Relaxed structures: AgBiS2

The crystal structure of AgBiS2 was changed from R-3m to P4/mmm, I41/amd or P-3m1. The composition was held, and the atoms and the lattice relaxed within each structure's symmetry.

AgBiS2 (P4/mmm), unstable to distortion according to a learned potential, relaxed in PBEsol (VASP):
{"group": "P4/mmm", "cell": {"a": 3.957, "c": 5.474}, "sites": [["Ag", "1c", 0.5, 0.5, 0], ["Bi", "1b", 0, 0, 0.5], ["S", "1a", 0, 0, 0], ["S", "1d", 0.5, 0.5, 0.5]]}

AgBiS2 (I41/amd), unstable to distortion according to a learned potential, relaxed in PBEsol (VASP):
{"group": "I4_1/amd", "origin": 2, "cell": {"a": 5.542, "c": 11.168}, "sites": [["Ag", "4b", 0, 0.25, 0.375], ["Bi", "4a", 0, 0.25, 0.875], ["S", "8e", 0, 0.25, 0.1274]]}
